LiCuSe (F-43m)

LiCuSe was built from LiCuS (F-43m) by replacing S by Se.

VASP relaxed the cell in HSE06, with PBE PAW potentials (Li_sv, Cu, Se), a 520 eV cutoff, Gaussian smearing of 0.02 eV, 25% exact exchange screened at 0.2 1/Å, and energies, forces and stresses corrected to twice the k-points along each axis by r2SCAN's change. That geometry also served for RPA@r2SCAN (VASP). A copy was also relaxed with r2SCAN (VASP).

Computing times, on virtual CPUs of a shared AMD EPYC server
Method | k-points | One run
HSE06 (VASP) | 6×6×6 | 5.9 min on 6 CPUs
r2SCAN (VASP) | 9×9×9 | 2 min on 1 CPU
mBJ (VASP) | 9×9×9 | 4 min on 1 CPU
DD-r2SCANH (VASP) | 5×5×5 | 2.9 min on 2 CPUs
RPA@r2SCAN (VASP) | n/a | 28 min on 8 CPUs
One run is the wall time to compute the 3-atom cell from scratch, at fixed geometry with those k-points, plus any analysis of its bands, orbitals and charges, which differs between methods. One run of DD-r2SCANH (VASP) leaves out the run for its permittivity. Semilocal runs correct the energies, forces and stresses of HSE06 (VASP) for a coarse k-mesh, and a single run's time leaves them out. The RPA's time for a cell covers about twenty starts of its program, on the primitive cell and several k-meshes, which count as one run.

The RPA's numerical error is about 5 meV per atom in a crystal with a clear gap and 15 in one without, or at times three times that, so it doesn't resolve smaller differences.

data_LiCuSe
_symmetry_space_group_name_H-M 'F-43m'
_symmetry_Int_Tables_number 216
_cell_length_a 5.848
_cell_length_b 5.848
_cell_length_c 5.848
_cell_angle_alpha 90
_cell_angle_beta 90
_cell_angle_gamma 90
loop_
_atom_site_label
_atom_site_fract_x
_atom_site_fract_y
_atom_site_fract_z
Li1 0 0 0
Se1 0.25 0.25 0.25
Cu1 0 0 0.5

Band gap (eV): HSE06 gives 1.72, r2SCAN gives 0.96
Formation energy (eV/atom): HSE06 gives −0.834, r2SCAN gives −0.769, RPA@r2SCAN gives −0.820
Volume per atom (Å³): HSE06 gives 16.67, r2SCAN gives 16.26
Harmonic-mean electron mass (m_e): r2SCAN gives 0.147
Harmonic-mean hole mass (m_e): r2SCAN gives 0.35

In HSE06 the gap is direct; the valence edge is mainly Cu d and Se p; the conduction edge is mainly Se s and Cu s. LDA in the program ABINIT disagrees on the band gap, giving 0.24 eV. Local-orbital PBEsol in the program GPAW disagrees on the band gap, giving 0.27 eV.

At 0 K, PBEsol in the program VASP finds no imaginary vibration at the zone centre.